Relaxed structures: ZnPTe3

Sheets with different numbers of (001) layers were taken from layered ZnPTe3, stacked as in the bulk. Indices refer to the conventional cell of the ordered crystal (C2/m). Each sheet stands free in vacuum, and its atoms and in-plane lattice relaxed.

ZnPTe3 (C2/m), relaxed in PBE+D3(BJ) (GPAW):
{"group": "C2/m", "cell": {"a": 6.74, "b": 11.683, "c": 7.298, "beta": 107.39}, "sites": [["P", "4i", 0.053, 0, 0.1618], ["Te", "4i", 0.235, 0.5, 0.2595], ["Te", "8j", 0.2406, 0.3249, 0.7424], ["Zn", "4g", 0, 0.3338, 0]]}

A sheet of ZnPTe3 (C2/m), 1 layer, relaxed in PBE+D3(BJ) (GPAW):
10
Lattice="6.7585 0 0 -3.3792 5.853 0 0 0 16.6145" pbc="T T F"
Te 2.362 0 6.509
Te -1.181 2.046 6.509
Te 2.198 3.807 6.509
P 0 0 7.179
Zn 3.379 1.951 8.307
Zn 0 3.902 8.307
P 0 0 9.435
Te 4.396 0 10.106
Te 1.181 2.046 10.106
Te -2.198 3.807 10.106

A sheet of ZnPTe3 (C2/m), 2 layers, relaxed in PBE+D3(BJ) (GPAW):
20
Lattice="6.7495 0 0 -3.3747 5.8463 0 0 0 23.5854" pbc="T T F"
Te 2.375 0 6.507
Te -1.173 2.046 6.502
Te 2.202 3.8 6.502
P 0.009 0 7.168
Zn 3.385 1.948 8.306
Zn 0.011 3.898 8.306
P 0.011 0 9.424
Te 4.406 0 10.112
Te 1.192 2.045 10.098
Te -2.183 3.802 10.098
Te 0.156 0 13.474
Te 3.37 2.045 13.487
Te -0.005 3.802 13.487
P 4.551 0 14.162
Zn 1.176 1.948 15.279
Zn -2.198 3.898 15.279
P 4.553 0 16.417
Te 2.187 0 17.078
Te -1.015 2.046 17.083
Te 2.36 3.8 17.083
